Relaxed structures: CsO2

Films of CsO2 with (001) faces were cut to different thicknesses. Each has the bulk's composition, and bare surfaces. The in-plane lattice was held at the bulk's, and all atoms relaxed.

CsO2 (I4/mmm), relaxed in PBE (SIESTA):
{"group": "I4/mmm", "cell": {"a": 4.421, "c": 7.366}, "sites": [["Cs", "2a", 0, 0, 0], ["O", "4e", 0, 0, 0.4076]]}

The (001) surface of CsO2 (I4/mmm), 7.1 Å film, relaxed in PBEsol (VASP):
6
Lattice="4.3231 0 0 0 4.3231 0 0 0 17.9098" pbc="T T F"
O 0 0 6.62
Cs 2.162 2.162 7.147
O 0 0 7.962
O 2.162 2.162 9.947
Cs 0 0 10.762
O 2.162 2.162 11.289

The (001) surface of CsO2 (I4/mmm), 7.1 Å film, relaxed in PBE (SIESTA):
6
Lattice="4.4213 0 0 0 4.4213 0 0 0 17.9098" pbc="T T F"
O 0 0 6.558
Cs 2.211 2.211 7.106
O 0 0 7.924
O 2.211 2.211 9.986
Cs 0 0 10.804
O 2.211 2.211 11.352

The (001) surface of CsO2 (I4/mmm), 10.7 Å film, relaxed in PBEsol (VASP):
9
Lattice="4.3231 0 0 0 4.3231 0 0 0 21.4811" pbc="T T F"
O 0 0 6.539
Cs 2.162 2.162 7.178
O 0 0 7.881
O 2.162 2.162 10.07
Cs 0 0 10.741
O 2.162 2.162 11.411
O 0 0 13.601
Cs 2.162 2.162 14.303
O 0 0 14.942

The (001) surface of CsO2 (I4/mmm), 10.7 Å film, relaxed in PBE (SIESTA):
9
Lattice="4.4213 0 0 0 4.4213 0 0 0 21.4811" pbc="T T F"
O 0 0 6.435
Cs 2.211 2.211 7.083
O 0 0 7.801
O 2.211 2.211 10.059
Cs 0 0 10.741
O 2.211 2.211 11.422
O 0 0 13.68
Cs 2.211 2.211 14.398
O 0 0 15.046

The (001) surface of CsO2 (I4/mmm), 14.3 Å film, relaxed in PBEsol (VASP):
12
Lattice="4.3231 0 0 0 4.3231 0 0 0 25.0524" pbc="T T F"
O 0 0 6.563
Cs 2.162 2.162 7.168
O 0 0 7.904
O 2.162 2.162 10.014
Cs 0 0 10.764
O 2.162 2.162 11.354
O 0 0 13.699
Cs 2.162 2.162 14.288
O 0 0 15.039
O 2.162 2.162 17.149
Cs 0 0 17.885
O 2.162 2.162 18.489

The (001) surface of CsO2 (I4/mmm), 14.3 Å film, relaxed in PBE (SIESTA):
12
Lattice="4.4213 0 0 0 4.4213 0 0 0 25.0524" pbc="T T F"
O 0 0 6.402
Cs 2.211 2.211 7.019
O 0 0 7.767
O 2.211 2.211 9.946
Cs 0 0 10.709
O 2.211 2.211 11.309
O 0 0 13.743
Cs 2.211 2.211 14.343
O 0 0 15.107
O 2.211 2.211 17.286
Cs 0 0 18.034
O 2.211 2.211 18.65

The (001) surface of CsO2 (I4/mmm), 17.9 Å film, relaxed in PBEsol (VASP):
15
Lattice="4.3231 0 0 0 4.3231 0 0 0 28.6237" pbc="T T F"
O 0 0 6.544
Cs 2.162 2.162 7.162
O 0 0 7.885
O 2.162 2.162 10.025
Cs 0 0 10.748
O 2.162 2.162 11.365
O 0 0 13.642
Cs 2.162 2.162 14.312
O 0 0 14.982
O 2.162 2.162 17.259
Cs 0 0 17.876
O 2.162 2.162 18.598
O 0 0 20.739
Cs 2.162 2.162 21.462
O 0 0 22.08

The (001) surface of CsO2 (I4/mmm), 17.9 Å film, relaxed in PBE (SIESTA):
15
Lattice="4.4213 0 0 0 4.4213 0 0 0 28.6237" pbc="T T F"
O 0 0 6.34
Cs 2.211 2.211 6.969
O 0 0 7.705
O 2.211 2.211 9.912
Cs 0 0 10.65
O 2.211 2.211 11.275
O 0 0 13.63
Cs 2.211 2.211 14.312
O 0 0 14.994
O 2.211 2.211 17.349
Cs 0 0 17.974
O 2.211 2.211 18.711
O 0 0 20.919
Cs 2.211 2.211 21.655
O 0 0 22.284
